Monoclinic Sc5Ta5Ge6 from first principles

The starting structure is that of Zr5Sn3 (P6_3/mcm), with Sn replaced by Ge and Zr replaced by equal parts of Sc and Ta in one ordered arrangement.

r2SCAN: meta-GGA DFT (our DFT code), gave the structure
PBE: plane-wave DFT (our DFT code), relaxed for itself
MACE-MPA-0: machine-learned potential, relaxed for itself
LDA: plane-wave DFT (VASP), at the r2SCAN geometry

Computing times, on virtual CPUs of a shared Intel Xeon (Granite Rapids) server
Method | k-points | One run
r2SCAN (our DFT code) | 5×6×5 | 3.4 min on 6 CPUs
r2SCAN (VASP) | 5×6×5 | not given
PBE (our DFT code) | 5×6×5 | 2.2 min on 4 CPUs
LDA (VASP) | 5×6×5 | not given
r2SCAN+SOC (our DFT code) | 5×6×5 | 15 min on 6 CPUs
MACE-MPA-0 | n/a | under 1 s on 1 CPU
One run is the wall time to compute the 16-atom cell from scratch, at fixed geometry with those k-points, plus any analysis of its bands, orbitals and charges, which differs between methods.

The density of states is a broadened average over interpolated bands, and can be 20% or more from the value at the Fermi level itself.

Formation energy (eV/atom): r2SCAN gives −0.590, PBE gives −0.533, MACE-MPA-0 gives −0.534
Bulk modulus (GPa): MACE-MPA-0 gives 130
Density of states within 0.4 eV of E_F (states/eV per atom): r2SCAN gives 0.57, PBE gives 0.64, LDA gives 0.64

At 0 K, MACE-MPA-0 finds no imaginary vibration in a supercell of 32 atoms.

The crystal is monoclinic, Pm (No. 6), with a = 7.754 Å, b = 5.433 Å, c = 7.775 Å, β = 119.3°. Its sites are Sc 2c (0.666, 0.251, 0.336), 1a (0.252, 0, 0.253), 1b (0.002, 1/2, 0.249), 1a (0.751, 0, 0.997); Ge 1b (0.611, 1/2, 0.997), 1a (0.003, 0, 0.396), 1a (0.611, 0, 0.611), 1b (0.387, 1/2, 0.389), 1b (0.000, 1/2, 0.612), 1a (0.389, 0, 0.998); Ta 2c (0.333, 0.250, 0.671), 1b (0.253, 1/2, 0.992), 1a (0.004, 0, 0.752), 1b (0.739, 1/2, 0.740).